Relaxed structures: PdNiSi2

Films of PdNiSi2 were cut with (010) or (100) faces. Each has the bulk's composition, and bare surfaces. Indices refer to the conventional cell of the ordered crystal (Pmn21). The in-plane lattice was held at the bulk's, and all atoms relaxed.

The (100) surface of PdNiSi2 (Pmn21), 11.9 Å film, relaxed in PBEsol:
28
Lattice="5.3638 0 0 0 5.8246 0 0 0 23.1732" pbc="T T F"
Pd 1.24 1.073 6.562
Si 0.382 3.316 6.597
Si 3.118 5.521 6.619
Ni 3.986 1.792 6.798
Si 5.001 0.451 8.226
Si 2.289 2.45 8.169
Pd 4.051 4.003 8.248
Ni 1.37 4.682 8.209
Ni 3.99 1.786 9.894
Si 0.442 3.388 9.884
Si 3.048 5.396 9.91
Pd 1.282 1.08 9.953
Si 4.898 0.486 11.587
Si 2.336 2.502 11.587
Pd 4.111 3.991 11.587
Ni 1.386 4.692 11.587
Pd 1.282 1.08 13.22
Ni 3.99 1.786 13.279
Si 0.442 3.388 13.289
Si 3.048 5.396 13.263
Si 5.001 0.451 14.947
Pd 4.051 4.003 14.926
Si 2.289 2.45 15.004
Ni 1.37 4.682 14.964
Ni 3.986 1.792 16.375
Pd 1.24 1.073 16.611
Si 0.382 3.316 16.576
Si 3.118 5.521 16.555
